Relaxed structures: Sr2TiSnO6

In Sr2TiSnO6, one Sr atom in 8 was replaced by Ca or Ag. All runs used one cell of 40 atoms, in which the atoms and the lattice relaxed.

Ca substituting for Sr in Sr2TiSnO6 (I4/m), 1 in 8, relaxed in PBE (VASP):
{"group": "I-4", "cell": {"a": 7.974, "c": 16.214}, "sites": [["Ca", "2b", 0, 0, 0.5], ["O", "8g", 0.0062, 0.8004, 0.6204], ["O", "8g", 0.0062, 0.7928, 0.1253], ["O", "8g", 0.0063, 0.2945, 0.3732], ["O", "8g", 0.0068, 0.2953, 0.8761], ["O", "8g", 0.2449, 0.746, 0.7468], ["O", "8g", 0.2488, 0.2501, 0.4969], ["Sn", "8g", 0.2489, 0.25, 0.6248], ["Sr", "2a", 0, 0, 0], ["Sr", "2c", 0, 0.5, 0.25], ["Sr", "2d", 0, 0.5, 0.75], ["Sr", "4e", 0, 0, 0.2507], ["Sr", "4f", 0, 0.5, 0.0009], ["Ti", "8g", 0.2491, 0.7509, 0.6241]]}

Ag substituting for Sr in Sr2TiSnO6 (I4/m), 1 in 8, relaxed in PBE (VASP):
{"group": "I-4", "cell": {"a": 7.995, "c": 16.19}, "sites": [["Ag", "2b", 0, 0, 0.5], ["O", "8g", 0.0053, 0.2915, 0.8744], ["O", "8g", 0.0055, 0.7905, 0.1271], ["O", "8g", 0.0072, 0.2955, 0.3731], ["O", "8g", 0.0075, 0.7917, 0.623], ["O", "8g", 0.2403, 0.7594, 0.0035], ["O", "8g", 0.2463, 0.252, 0.7529], ["Sn", "8g", 0.2477, 0.7515, 0.376], ["Sr", "2a", 0, 0, 0], ["Sr", "2c", 0, 0.5, 0.25], ["Sr", "2d", 0, 0.5, 0.75], ["Sr", "4e", 0, 0, 0.25], ["Sr", "4f", 0, 0.5, 0.5011], ["Ti", "8g", 0.2482, 0.2505, 0.3761]]}
